Relaxed structures: HfTe5

In HfTe5, one Hf atom in 6 was replaced by Na, Sc or Sn. All runs used one cell of 36 atoms, in which the atoms and the lattice relaxed.

HfTe5 (Cmcm), relaxed in rev-vdW-DF2 (CP2K):
{"group": "Cmcm", "cell": {"a": 4.02, "b": 14.691, "c": 13.884}, "sites": [["Hf", "4c", 0, 0.1839, 0.25], ["Te", "4c", 0, 0.1632, 0.75], ["Te", "8f", 0, 0.2916, 0.0666], ["Te", "8f", 0, 0.4288, 0.6479]]}

Na substituting for Hf in HfTe5 (Cmcm), 1 in 6, relaxed in r2SCAN+rVV10 (our DFT code):
{"group": "Amm2", "cell": {"a": 13.627, "b": 12.043, "c": 15.048}, "sites": [["Hf", "2b", 0.5, 0, 0.1525], ["Hf", "4d", 0, 0.1651, 0.0271], ["Hf", "4e", 0.5, 0.166, 0.6524], ["Na", "2a", 0, 0, 0.4914], ["Te", "2a", 0, 0, 0.1714], ["Te", "2b", 0.5, 0, 0.5054], ["Te", "4c", 0.0987, 0, 0.9007], ["Te", "4c", 0.1807, 0, 0.6235], ["Te", "4c", 0.3158, 0, 0.0484], ["Te", "4c", 0.3977, 0, 0.7616], ["Te", "4d", 0, 0.1679, 0.662], ["Te", "4e", 0.5, 0.169, 0.0061], ["Te", "8f", 0.0993, 0.2069, 0.3922], ["Te", "8f", 0.1851, 0.1666, 0.1255], ["Te", "8f", 0.3149, 0.1648, 0.5478], ["Te", "8f", 0.3991, 0.1667, 0.2634]]}

Na substituting for Hf in HfTe5 (Cmcm), 1 in 6, relaxed in rVV10 (our DFT code):
{"group": "Amm2", "cell": {"a": 13.838, "b": 12.196, "c": 14.962}, "sites": [["Hf", "2b", 0.5, 0, 0.1531], ["Hf", "4d", 0, 0.165, 0.0302], ["Hf", "4e", 0.5, 0.166, 0.6512], ["Na", "2a", 0, 0, 0.4898], ["Te", "2a", 0, 0, 0.1777], ["Te", "2b", 0.5, 0, 0.4995], ["Te", "4c", 0.0993, 0, 0.9017], ["Te", "4c", 0.1799, 0, 0.6228], ["Te", "4c", 0.318, 0, 0.0448], ["Te", "4c", 0.3959, 0, 0.7603], ["Te", "4d", 0, 0.1658, 0.6679], ["Te", "4e", 0.5, 0.1654, 0.0009], ["Te", "8f", 0.1002, 0.2067, 0.3933], ["Te", "8f", 0.187, 0.167, 0.1283], ["Te", "8f", 0.3155, 0.1657, 0.5442], ["Te", "8f", 0.3981, 0.1673, 0.2643]]}

Na substituting for Hf in HfTe5 (Cmcm), 1 in 6, relaxed in rev-vdW-DF2 (CP2K):
{"group": "Amm2", "cell": {"a": 13.84, "b": 12.127, "c": 14.905}, "sites": [["Hf", "2b", 0.5, 0, 0.1508], ["Hf", "4d", 0, 0.1646, 0.0312], ["Hf", "4e", 0.5, 0.166, 0.65], ["Na", "2a", 0, 0, 0.4925], ["Te", "2a", 0, 0, 0.1786], ["Te", "2b", 0.5, 0, 0.4982], ["Te", "4c", 0.0997, 0, 0.9038], ["Te", "4c", 0.1813, 0, 0.6255], ["Te", "4c", 0.3178, 0, 0.0435], ["Te", "4c", 0.3952, 0, 0.7581], ["Te", "4d", 0, 0.1672, 0.6702], ["Te", "4e", 0.5, 0.166, 0.9992], ["Te", "8f", 0.1008, 0.2069, 0.3953], ["Te", "8f", 0.1866, 0.1666, 0.1287], ["Te", "8f", 0.3159, 0.1656, 0.5434], ["Te", "8f", 0.3978, 0.1669, 0.2619]]}

Sc substituting for Hf in HfTe5 (Cmcm), 1 in 6, relaxed in r2SCAN+rVV10 (our DFT code):
{"group": "Amm2", "cell": {"a": 13.681, "b": 11.941, "c": 14.861}, "sites": [["Hf", "2b", 0.5, 0, 0.1502], ["Hf", "4d", 0, 0.1683, 0.0177], ["Hf", "4e", 0.5, 0.1665, 0.6507], ["Sc", "2a", 0, 0, 0.5166], ["Te", "2a", 0, 0, 0.1652], ["Te", "2b", 0.5, 0, 0.5016], ["Te", "4c", 0.1001, 0, 0.9035], ["Te", "4c", 0.1834, 0, 0.6238], ["Te", "4c", 0.3161, 0, 0.0449], ["Te", "4c", 0.3988, 0, 0.7624], ["Te", "4d", 0, 0.168, 0.6665], ["Te", "4e", 0.5, 0.1669, 0.0016], ["Te", "8f", 0.1001, 0.1702, 0.4002], ["Te", "8f", 0.1837, 0.167, 0.1222], ["Te", "8f", 0.3158, 0.1657, 0.5458], ["Te", "8f", 0.3992, 0.1665, 0.2629]]}

Sc substituting for Hf in HfTe5 (Cmcm), 1 in 6, relaxed in rVV10 (our DFT code):
{"group": "Amm2", "cell": {"a": 13.866, "b": 12.12, "c": 14.83}, "sites": [["Hf", "2b", 0.5, 0, 0.1506], ["Hf", "4d", 0, 0.1683, 0.0172], ["Hf", "4e", 0.5, 0.1664, 0.6508], ["Sc", "2a", 0, 0, 0.5158], ["Te", "2a", 0, 0, 0.1683], ["Te", "2b", 0.5, 0, 0.4985], ["Te", "4c", 0.1011, 0, 0.9027], ["Te", "4c", 0.183, 0, 0.6258], ["Te", "4c", 0.3163, 0, 0.0427], ["Te", "4c", 0.3977, 0, 0.7632], ["Te", "4d", 0, 0.1678, 0.6693], ["Te", "4e", 0.5, 0.1668, 0.9986], ["Te", "8f", 0.101, 0.1697, 0.3998], ["Te", "8f", 0.1838, 0.167, 0.1243], ["Te", "8f", 0.3156, 0.1657, 0.5436], ["Te", "8f", 0.3983, 0.1666, 0.2639]]}

Sc substituting for Hf in HfTe5 (Cmcm), 1 in 6, relaxed in SCAN+rVV10 (VASP):
{"group": "Amm2", "cell": {"a": 13.521, "b": 11.908, "c": 14.873}, "sites": [["Hf", "2b", 0.5, 0, 0.1522], ["Hf", "4d", 0, 0.1677, 0.0148], ["Hf", "4e", 0.5, 0.1665, 0.6525], ["Sc", "2a", 0, 0, 0.5132], ["Te", "2a", 0, 0, 0.164], ["Te", "2b", 0.5, 0, 0.5031], ["Te", "4c", 0.1022, 0, 0.9046], ["Te", "4c", 0.1814, 0, 0.6245], ["Te", "4c", 0.3181, 0, 0.0448], ["Te", "4c", 0.3967, 0, 0.7616], ["Te", "4d", 0, 0.1688, 0.6653], ["Te", "4e", 0.5, 0.1671, 0.003], ["Te", "8f", 0.1021, 0.1708, 0.4009], ["Te", "8f", 0.1814, 0.167, 0.1225], ["Te", "8f", 0.3178, 0.1657, 0.5457], ["Te", "8f", 0.3973, 0.1666, 0.2623]]}

Sc substituting for Hf in HfTe5 (Cmcm), 1 in 6, relaxed in rev-vdW-DF2 (CP2K):
{"group": "Amm2", "cell": {"a": 13.875, "b": 12.027, "c": 14.792}, "sites": [["Hf", "2b", 0.5, 0, 0.1487], ["Hf", "4d", 0, 0.1683, 0.0192], ["Hf", "4e", 0.5, 0.1664, 0.649], ["Sc", "2a", 0, 0, 0.518], ["Te", "2a", 0, 0, 0.1699], ["Te", "2b", 0.5, 0, 0.4968], ["Te", "4c", 0.1014, 0, 0.9049], ["Te", "4c", 0.1829, 0, 0.6267], ["Te", "4c", 0.3165, 0, 0.0418], ["Te", "4c", 0.3973, 0, 0.7608], ["Te", "4d", 0, 0.1679, 0.6712], ["Te", "4e", 0.5, 0.1667, 0.9969], ["Te", "8f", 0.1013, 0.1699, 0.4021], ["Te", "8f", 0.1836, 0.167, 0.1252], ["Te", "8f", 0.3159, 0.1658, 0.5427], ["Te", "8f", 0.398, 0.1666, 0.2614]]}

Sn substituting for Hf in HfTe5 (Cmcm), 1 in 6, relaxed in r2SCAN+rVV10 (our DFT code):
{"group": "Amm2", "cell": {"a": 13.727, "b": 12.066, "c": 14.949}, "sites": [["Hf", "2b", 0.5, 0, 0.1518], ["Hf", "4d", 0, 0.1648, 0.0231], ["Hf", "4e", 0.5, 0.166, 0.6531], ["Sn", "2a", 0, 0, 0.5081], ["Te", "2a", 0, 0, 0.1687], ["Te", "2b", 0.5, 0, 0.5047], ["Te", "4c", 0.0985, 0, 0.9015], ["Te", "4c", 0.1938, 0, 0.6289], ["Te", "4c", 0.3164, 0, 0.0471], ["Te", "4c", 0.397, 0, 0.7613], ["Te", "4d", 0, 0.1686, 0.6624], ["Te", "4e", 0.5, 0.1667, 0.0047], ["Te", "8f", 0.0991, 0.199, 0.3917], ["Te", "8f", 0.1854, 0.1664, 0.123], ["Te", "8f", 0.3172, 0.1662, 0.5472], ["Te", "8f", 0.3997, 0.1664, 0.2637]]}

Sn substituting for Hf in HfTe5 (Cmcm), 1 in 6, relaxed in rVV10 (our DFT code):
{"group": "Amm2", "cell": {"a": 13.898, "b": 12.268, "c": 14.925}, "sites": [["Hf", "2b", 0.5, 0, 0.1523], ["Hf", "4d", 0, 0.1645, 0.0239], ["Hf", "4e", 0.5, 0.1656, 0.6536], ["Sn", "2a", 0, 0, 0.504], ["Te", "2a", 0, 0, 0.1722], ["Te", "2b", 0.5, 0, 0.5021], ["Te", "4c", 0.0994, 0, 0.9009], ["Te", "4c", 0.1929, 0, 0.6311], ["Te", "4c", 0.3166, 0, 0.0449], ["Te", "4c", 0.3956, 0, 0.7628], ["Te", "4d", 0, 0.1683, 0.6645], ["Te", "4e", 0.5, 0.1669, 0.0023], ["Te", "8f", 0.1002, 0.2005, 0.3904], ["Te", "8f", 0.1859, 0.1662, 0.1252], ["Te", "8f", 0.3169, 0.166, 0.545], ["Te", "8f", 0.3988, 0.1665, 0.2648]]}

Sn substituting for Hf in HfTe5 (Cmcm), 1 in 6, relaxed in SCAN+rVV10 (VASP):
{"group": "Amm2", "cell": {"a": 13.544, "b": 12.033, "c": 14.977}, "sites": [["Hf", "2b", 0.5, 0, 0.1541], ["Hf", "4d", 0, 0.1639, 0.0223], ["Hf", "4e", 0.5, 0.1659, 0.655], ["Sn", "2a", 0, 0, 0.5013], ["Te", "2a", 0, 0, 0.1678], ["Te", "2b", 0.5, 0, 0.5066], ["Te", "4c", 0.1003, 0, 0.9023], ["Te", "4c", 0.1903, 0, 0.6292], ["Te", "4c", 0.3185, 0, 0.0473], ["Te", "4c", 0.3942, 0, 0.7599], ["Te", "4d", 0, 0.1672, 0.6597], ["Te", "4e", 0.5, 0.1667, 0.0069], ["Te", "8f", 0.1009, 0.2016, 0.3918], ["Te", "8f", 0.1841, 0.1663, 0.1238], ["Te", "8f", 0.3188, 0.1662, 0.5473], ["Te", "8f", 0.3978, 0.1665, 0.2634]]}

Sn substituting for Hf in HfTe5 (Cmcm), 1 in 6, relaxed in rev-vdW-DF2 (CP2K):
{"group": "Amm2", "cell": {"a": 13.896, "b": 12.188, "c": 14.907}, "sites": [["Hf", "2b", 0.5, 0, 0.1501], ["Hf", "4d", 0, 0.1641, 0.0258], ["Hf", "4e", 0.5, 0.1655, 0.6519], ["Sn", "2a", 0, 0, 0.5056], ["Te", "2a", 0, 0, 0.174], ["Te", "2b", 0.5, 0, 0.5004], ["Te", "4c", 0.0999, 0, 0.9037], ["Te", "4c", 0.193, 0, 0.6319], ["Te", "4c", 0.3166, 0, 0.0438], ["Te", "4c", 0.3951, 0, 0.7601], ["Te", "4d", 0, 0.1693, 0.6671], ["Te", "4e", 0.5, 0.167, 0.0005], ["Te", "8f", 0.1008, 0.2016, 0.3931], ["Te", "8f", 0.1853, 0.1661, 0.1261], ["Te", "8f", 0.3172, 0.1661, 0.544], ["Te", "8f", 0.3984, 0.1663, 0.2618]]}
